Mg7CdSi4 (P-43m)

This crystal was built from Mg2Si (Fm-3m) by replacing 12.5% of the Mg by Cd in an ordered pattern.

Method
r2SCAN: meta-GGA DFT (VASP), gave the structure
PBEsol: plane-wave DFT (VASP), relaxed for itself
PET-OMAD-S: machine-learned potential, relaxed for itself
MS-PBEl: meta-GGA DFT (VASP), relaxed for itself

Computing times, on virtual CPUs of a shared Intel Xeon server
Method | k-points | One run
r2SCAN (VASP) | 5×5×5 | 2.2 min on 1 CPU
PBEsol (VASP) | 5×5×5 | 50 s on 1 CPU
MS-PBEl (VASP) | 5×5×5 | 1.9 min on 1 CPU
SCAN (VASP) | 5×5×5 | 2.7 min on 1 CPU
HSE06 (VASP) | 6×6×6 | 8.1 min on 8 CPUs
PET-OMAD-S | n/a | under 1 s on 1 CPU
One run is the wall time to compute the 12-atom cell from scratch, at fixed geometry with those k-points, plus any analysis of its bands, orbitals and charges, which differs between methods. HSE06 (VASP) takes its exact exchange from every second k-point along each axis.

Optical values are for the mean permittivity over polarisations, from direct transitions, broadened by 0.1 eV or more, and lack excitons, local fields and phonons. They have a k-mesh of their own (8×8×8), which can leave them a few per cent off. In tests on transparent crystals, the index at 589 nm was typically 11% too high in PBEsol and 6% too high in r2SCAN. In tests on known crystals, the index and extinction at 193 nm were typically 0.1 off, and at times 0.6. MS-PBEl is a meta-GGA “made simple”, meant for molecules on metals.

Structure
data_Mg7CdSi4
_symmetry_space_group_name_H-M 'P-43m'
_symmetry_Int_Tables_number 215
_cell_length_a 6.331
_cell_length_b 6.331
_cell_length_c 6.331
_cell_angle_alpha 90
_cell_angle_beta 90
_cell_angle_gamma 90
loop_
_atom_site_label
_atom_site_fract_x
_atom_site_fract_y
_atom_site_fract_z
Cd1 0 0 0
Mg1 0 0.5 0.5
Mg2 0.5 0.5 0.5
Mg3 0 0 0.5
Si1 0.2523 0.2523 0.7477

Properties
Property | r2SCAN | PBEsol | PET-OMAD-S | MS-PBEl
Formation energy (eV/atom) | −0.158 | −0.121 | −0.125 | −0.101
Volume per atom (Å³) | 21.14 | 21.03 | 21.03 | 21.54
Reflectance at 589 nm (%) | 46.7 | 56.8 | n/a | 48.2
Refractive index at 589 nm | 5.29 | 6.66 | n/a | 5.49
Extinction coefficient at 193 nm | 2.20 | 2.03 | n/a | 2.13
Bulk modulus (GPa) | n/a | n/a | 53 | n/a

It has no band gap in r2SCAN.

Stability
At 0 K, PET-OMAD-S finds no imaginary vibration at the zone centre. Its r2SCAN energy of mixing from Mg2Si and Cd2Si in the Fm-3m structure is −6 meV/atom.